Relaxed structures: Sc5Si3

In Sc5Si3, one Sc atom in 30 (8-fold site) was replaced by Nb or Ta. All runs used one cell of 48 atoms, in which the atoms and the lattice relaxed.

Nb substituting for Sc (8-fold site) in Sc5Si3 (P63/mcm), 1 in 30, relaxed in r2SCAN:
{"group": "R32", "cell": {"a": 13.647, "c": 17.403}, "sites": [["Nb", "3b", 0, 0, 0.5], ["Sc", "3a", 0, 0, 0], ["Sc", "6c", 0, 0, 0.1679], ["Sc", "6c", 0, 0, 0.3369], ["Sc", "9d", 0, 0.3347, 0], ["Sc", "9e", 0, 0.3373, 0.5], ["Sc", "18f", 0.0797, 0.8275, 0.7487], ["Sc", "18f", 0.0804, 0.5856, 0.7504], ["Sc", "18f", 0.0804, 0.8296, 0.4188], ["Si", "18f", 0.0693, 0.2006, 0.5777], ["Si", "18f", 0.07, 0.2011, 0.2507], ["Si", "18f", 0.071, 0.202, 0.9175]]}

Nb substituting for Sc (8-fold site) in Sc5Si3 (P63/mcm), 1 in 30, relaxed in PBEsol:
{"group": "R32", "cell": {"a": 13.54, "c": 17.163}, "sites": [["Nb", "3b", 0, 0, 0.5], ["Sc", "3a", 0, 0, 0], ["Sc", "6c", 0, 0, 0.1677], ["Sc", "6c", 0, 0, 0.3363], ["Sc", "9d", 0, 0.3347, 0], ["Sc", "9e", 0, 0.3376, 0.5], ["Sc", "18f", 0.0797, 0.8274, 0.7489], ["Sc", "18f", 0.0802, 0.8291, 0.4184], ["Sc", "18f", 0.0803, 0.5856, 0.7503], ["Si", "18f", 0.0682, 0.1998, 0.5777], ["Si", "18f", 0.0694, 0.2008, 0.2506], ["Si", "18f", 0.0702, 0.2016, 0.9175]]}

Nb substituting for Sc (8-fold site) in Sc5Si3 (P63/mcm), 1 in 30, relaxed in HSE06:
{"group": "R32", "cell": {"a": 13.614, "c": 17.382}, "sites": [["Nb", "3b", 0, 0, 0.5], ["Sc", "3a", 0, 0, 0], ["Sc", "6c", 0, 0, 0.1682], ["Sc", "6c", 0, 0, 0.3377], ["Sc", "9d", 0, 0.3347, 0], ["Sc", "9e", 0, 0.3372, 0.5], ["Sc", "18f", 0.0792, 0.8269, 0.7484], ["Sc", "18f", 0.0798, 0.586, 0.7506], ["Sc", "18f", 0.0802, 0.8292, 0.419], ["Si", "18f", 0.0689, 0.2006, 0.5774], ["Si", "18f", 0.0694, 0.2007, 0.2507], ["Si", "18f", 0.0706, 0.2018, 0.9175]]}

Ta substituting for Sc (8-fold site) in Sc5Si3 (P63/mcm), 1 in 30, relaxed in r2SCAN:
{"group": "R32", "cell": {"a": 13.638, "c": 17.405}, "sites": [["Sc", "3a", 0, 0, 0], ["Sc", "6c", 0, 0, 0.1675], ["Sc", "6c", 0, 0, 0.336], ["Sc", "9d", 0, 0.3353, 0], ["Sc", "9e", 0, 0.3375, 0.5], ["Sc", "18f", 0.0796, 0.8274, 0.7489], ["Sc", "18f", 0.0801, 0.5854, 0.7502], ["Sc", "18f", 0.0802, 0.8296, 0.4187], ["Si", "18f", 0.0687, 0.1995, 0.5771], ["Si", "18f", 0.0701, 0.2011, 0.2504], ["Si", "18f", 0.0711, 0.2022, 0.9178], ["Ta", "3b", 0, 0, 0.5]]}

Ta substituting for Sc (8-fold site) in Sc5Si3 (P63/mcm), 1 in 30, relaxed in PBEsol:
{"group": "R32", "cell": {"a": 13.532, "c": 17.168}, "sites": [["Sc", "3a", 0, 0, 0], ["Sc", "6c", 0, 0, 0.1673], ["Sc", "6c", 0, 0, 0.3354], ["Sc", "9d", 0, 0.3352, 0], ["Sc", "9e", 0, 0.3376, 0.5], ["Sc", "18f", 0.0797, 0.8273, 0.7491], ["Sc", "18f", 0.0801, 0.8291, 0.4183], ["Sc", "18f", 0.0801, 0.5855, 0.7501], ["Si", "18f", 0.0678, 0.199, 0.5774], ["Si", "18f", 0.0695, 0.2009, 0.2503], ["Si", "18f", 0.0703, 0.2017, 0.9177], ["Ta", "3b", 0, 0, 0.5]]}

Ta substituting for Sc (8-fold site) in Sc5Si3 (P63/mcm), 1 in 30, relaxed in HSE06:
{"group": "R32", "cell": {"a": 13.605, "c": 17.389}, "sites": [["Sc", "3a", 0, 0, 0], ["Sc", "6c", 0, 0, 0.1677], ["Sc", "6c", 0, 0, 0.3364], ["Sc", "9d", 0, 0.3353, 0], ["Sc", "9e", 0, 0.337, 0.5], ["Sc", "18f", 0.0791, 0.8268, 0.7487], ["Sc", "18f", 0.0797, 0.5859, 0.7504], ["Sc", "18f", 0.08, 0.8292, 0.4189], ["Si", "18f", 0.0684, 0.1997, 0.5772], ["Si", "18f", 0.0695, 0.2007, 0.2503], ["Si", "18f", 0.0706, 0.202, 0.9177], ["Ta", "3b", 0, 0, 0.5]]}
